Crystal record: LiCo6In3Sb3 (P-6m2)

The starting structure is that of LiCo6Ge6 (P6/mmm), with Ge replaced by equal parts of In and Sb in one ordered arrangement.

VASP relaxed the cell in PBEsol, with PBE PAW potentials (Li_sv, Co, In_d, Sb), a 520 eV cutoff, Gaussian smearing of 0.1 eV. That geometry also served for r2SCAN (VASP). A copy was also relaxed with the machine-learned potential SevenNet-0.

Computing times, on virtual CPUs of a shared server
Method | k-points | One run
PBEsol (VASP) | 7×7×4 | 2.6 min on 4 CPUs
r2SCAN (VASP) | 7×7×4 | 6.2 min on 12 CPUs
SevenNet-0 | n/a | under 1 s on 1 CPU
One run is the wall time to compute the 13-atom cell from scratch, at fixed geometry with those k-points, plus any analysis of its bands, orbitals and charges, which differs between methods.

The density of states is a broadened average over interpolated bands, and can be 20% or more from the value at the Fermi level itself. The properties listed below are for a state with no moment on Co.

Hexagonal, P-6m2 (No. 187), with a = 5.301 Å, c = 8.239 Å
Li 1a (0, 0, 0)
Co 6n (0.5010, 0.0020, 0.255)
In 2g (0, 0, 0.305), 1c (1/3, 2/3, 0)
Sb 1e (2/3, 1/3, 0), 1d (1/3, 2/3, 1/2), 1f (2/3, 1/3, 1/2)

Property | PBEsol | SevenNet-0 | r2SCAN
Formation energy (eV/atom) | −0.070 | −0.085 | n/a
Volume per atom (Å³) | 15.43 | 16.05 | n/a
Density of states within 0.4 eV of E_F (states/eV per atom) | 0.84 | n/a | 0.67

It has no band gap in PBEsol, and the states at the Fermi level are mainly Co d.

At 0 K, SevenNet-0 finds it unstable, with imaginary vibration at the zone centre (down to 33i cm⁻¹).